Relaxed structures: AgCuIn4

In AgCuIn4, one Ag atom in 4 was replaced by Li or Mg. All runs used one cell of 24 atoms, in which the atoms and the lattice relaxed.

AgCuIn4 (I422), relaxed in PBE (Quantum ESPRESSO):
{"group": "I422", "cell": {"a": 6.775, "c": 5.727}, "sites": [["Ag", "2a", 0, 0, 0], ["Cu", "2b", 0, 0, 0.5], ["In", "8j", 0.1605, 0.3395, 0.75]]}

Li substituting for Ag in AgCuIn4 (I422), 1 in 4, relaxed in PBE (Quantum ESPRESSO):
{"group": "I422", "cell": {"a": 9.541, "c": 11.447}, "sites": [["Ag", "2b", 0, 0, 0.5], ["Ag", "4d", 0, 0.5, 0.25], ["Cu", "4c", 0, 0.5, 0], ["Cu", "4e", 0, 0, 0.2459], ["In", "16k", 0.0871, 0.2466, 0.1235], ["In", "16k", 0.0878, 0.2503, 0.6253], ["Li", "2a", 0, 0, 0]]}

Mg substituting for Ag in AgCuIn4 (I422), 1 in 4, relaxed in PBE (Quantum ESPRESSO):
{"group": "I422", "cell": {"a": 9.646, "c": 11.406}, "sites": [["Ag", "2b", 0, 0, 0.5], ["Ag", "4d", 0, 0.5, 0.25], ["Cu", "4c", 0, 0.5, 0], ["Cu", "4e", 0, 0, 0.2449], ["In", "16k", 0.0883, 0.2495, 0.6257], ["In", "16k", 0.0918, 0.2538, 0.1257], ["Mg", "2a", 0, 0, 0]]}
